Relaxed structures: Bi2RuFeO6

A uniaxial stress strained Bi2RuFeO6 along [0001]. Positive strain is tensile. The atoms and the rest of the lattice relaxed, so that the only stress is the imposed one.

Bi2RuFeO6 (R3), -1.6% uniaxial strain along [0001], spin-polarized, relaxed in PBE (VASP):
{"group": "R3", "cell": {"a": 5.681, "c": 13.668}, "sites": [["Bi", "3a", 0, 0, 0.4962], ["Bi", "3a", 0, 0, 0.9905], ["Fe", "3a", 0, 0, 0.725], ["O", "9b", 0.0899, 0.3518, 0.2861], ["O", "9b", 0.0947, 0.745, 0.7899], ["Ru", "3a", 0, 0, 0.2141]]}

Bi2RuFeO6 (R3), -0.8% uniaxial strain along [0001], spin-polarized, relaxed in PBE (VASP):
{"group": "R3", "cell": {"a": 5.671, "c": 13.779}, "sites": [["Bi", "3a", 0, 0, 0.4973], ["Bi", "3a", 0, 0, 0.9924], ["Fe", "3a", 0, 0, 0.725], ["O", "9b", 0.0905, 0.3523, 0.2858], ["O", "9b", 0.0947, 0.7443, 0.7891], ["Ru", "3a", 0, 0, 0.2145]]}

Bi2RuFeO6 (R3), +0.8% uniaxial strain along [0001], spin-polarized, relaxed in PBE (VASP):
{"group": "R3", "cell": {"a": 5.651, "c": 14.001}, "sites": [["Bi", "3a", 0, 0, 0.006], ["Bi", "3a", 0, 0, 0.5003], ["Fe", "3a", 0, 0, 0.275], ["O", "9b", 0.0172, 0.5881, 0.5449], ["O", "9b", 0.0178, 0.424, 0.0479], ["Ru", "3a", 0, 0, 0.7865]]}

Bi2RuFeO6 (R3), +1.6% uniaxial strain along [0001], spin-polarized, relaxed in PBE (VASP):
{"group": "R3", "cell": {"a": 5.64, "c": 14.112}, "sites": [["Bi", "3a", 0, 0, 0.5009], ["Bi", "3a", 0, 0, 0.9941], ["Fe", "3a", 0, 0, 0.7248], ["O", "9b", 0.0903, 0.3498, 0.2853], ["O", "9b", 0.0972, 0.7469, 0.7886], ["Ru", "3a", 0, 0, 0.2123]]}

Bi2RuFeO6 (R3), +1.6% uniaxial strain along [0001], other dimensions held, spin-polarized, relaxed in PBE (VASP):
{"group": "R3", "cell": {"a": 5.661, "c": 14.112}, "sites": [["Bi", "3a", 0, 0, 0.5015], ["Bi", "3a", 0, 0, 0.9944], ["Fe", "3a", 0, 0, 0.7253], ["O", "9b", 0.09, 0.3496, 0.285], ["O", "9b", 0.0974, 0.7469, 0.7885], ["Ru", "3a", 0, 0, 0.2121]]}
